Crystal record: Li3Zn4VO8 (C2/m)

The starting structure is that of Li3FeNi4O8 (C2/m), with Fe replaced by V, and Ni replaced by Zn.

VASP relaxed the atoms and the lattice in PBE+U, with PBE PAW potentials (Li_sv, O, V_pv, Zn), a 520 eV cutoff, Gaussian smearing of 0.05 eV, U = 3.25 eV on V d and 5×5×5 k-points along the computed cell's own vectors. r2SCAN was run once at that geometry, with no U, from the same starting spins. The spins are collinear and spin–orbit coupling is left out, so no moment has an orbital part. An atom's moment is the part within a sphere round it, so the atoms' moments needn't add up to the cell's.

Computing times, on virtual CPUs of a shared server
Method | k-points | Work | Runs | Total CPU time
PBE+U (VASP) | 5×5×5 | 1 cell of 16 atoms, relaxed | 3 | 33 min
r2SCAN (VASP) | 5×5×5 | 1 cell of 16 atoms, fixed geometry | 1 | 40 min
A total includes any relaxation, mostly from another method's geometry, and further runs for band edges, spin states, other properties or references, whose cells and meshes can differ.

The PBE+U formation energy is against the pure elements, each relaxed by the same method but with no U on V. It includes the fitted corrections of Wang et al. (2021) that the Materials Project uses: −0.687 eV for each O and −1.700 eV for each V. In a test on known compounds, such values lay typically 0.05 eV per atom from measured enthalpies, and over 0.18 in one case of ten. It doesn't show whether the crystal is stable against other compounds.

The crystal is monoclinic, C2/m (No. 12), with a = 10.221 Å, b = 6.102 Å, c = 6.095 Å, β = 125.4°. These and the sites are of the conventional cell, and the computed one has 16 atoms.

Element | Site | Position | Spin moment in PBE+U (μB) | Spin moment in r2SCAN (μB)
Li | 4e | 1/4, 1/4, 0 | 0.00 | 0.00
Li | 2c | 0, 0, 1/2 | 0.00 | 0.00
O | 4i | 0.7279, 0, 0.2232 | 0.00 | 0.00
O | 8j | 0.4948, 0.2277, 0.2227 | 0.00 | 0.00
O | 4i | 0.2497, 0, 0.2728 | 0.00 | 0.00
V | 2b | 0, 1/2, 0 | 0.00 | 0.00
Zn | 2d | 0, 1/2, 1/2 | 0.00 | 0.00
Zn | 2a | 0, 0, 0 | 0.00 | 0.00
Zn | 4f | 1/4, 1/4, 1/2 | 0.00 | 0.00

Property | Method and value
Net spin moment of the 16-atom cell | PBE+U gives 0.00 μB, r2SCAN gives 0.01 μB
Formation energy | PBE+U gives −1.973 eV/atom
Volume | PBE+U gives 9.68 Å³ per atom

In PBE+U the state given has no atom with a moment of 0.1 μB or more, and a gap at the computed k-points. Its spins started with sizes of 3 μB on V. The crystal was relaxed from a start with parallel spins. No antiparallel start was tried, and one might keep its moments. The relaxation kept the symmetry of the atoms and their starting spins. Any distortions of under 0.02 Å were then averaged out.